Crystal record: Ge2TiSiN4O2 (P1)

Ge2TiSiN4O2 was built from GeSiN2O (P21; itself made from Si2N2O by substitution) by replacing 50% of the Si by Ti in an ordered pattern.

How was it computed?
PBEsol: plane-wave DFT (VASP), gave the structure
HSEsol: hybrid DFT (VASP), at the PBEsol geometry
SevenNet-0: machine-learned potential, relaxed for itself

Computing times, on virtual CPUs of a shared server
Method | k-points | One run
PBEsol (VASP) | 5×5×5 | 4.6 min on 1 CPU
HSEsol (VASP) | 3×3×3 | 5 min on 8 CPUs
SevenNet-0 | n/a | under 1 s on 1 CPU
One run is the wall time to compute the 10-atom cell from scratch, at fixed geometry with those k-points, plus any analysis of its bands, orbitals and charges, which differs between methods.

The HSEsol k-mesh misses a band edge, which was reached by a step of 0.20 eV along the PBEsol bands.

Where are the atoms?
data_Ge2TiSiN4O2
_symmetry_space_group_name_H-M 'P1'
_symmetry_Int_Tables_number 1
_cell_length_a 5.15
_cell_length_b 5.532
_cell_length_c 5.533
_cell_angle_alpha 117.41
_cell_angle_beta 90.43
_cell_angle_gamma 90.84
loop_
_atom_site_label
_atom_site_fract_x
_atom_site_fract_y
_atom_site_fract_z
N1 0.3694 0.1142 0.6498
N2 0.9054 0.923 0.3327
N3 0.8762 0.3401 0.93
N4 0.3866 0.6741 0.1275
O1 0.7653 0.7508 0.7611
O2 0.3049 0.1919 0.1989
Ti1 0.7192 0.0142 0.6613
Si1 0.2327 0.984 0.3246
Ge1 0.2261 0.3356 0.9808
Ge2 0.7288 0.672 0.0332

What does the calculation predict?
Property | PBEsol | HSEsol | SevenNet-0
Band gap (eV) | 2.67 | 4.17 | n/a
Formation energy (eV/atom) | −1.222 | n/a | −1.168
Volume per atom (Å³) | 13.99 | n/a | 14.30
Mean static permittivity | 8.2 | n/a | n/a

In PBEsol the gap is indirect; the valence edge is mainly N p; the conduction edge is mainly Ti d. mBJ in the program VASP has no result, as it failed a test of convergence.

What is known of its stability?
At 0 K, PBEsol finds no imaginary vibration at the zone centre. Its PBEsol energy of mixing from GeSiN2O and GeTiN2O in the P21 structure is +17 meV/atom.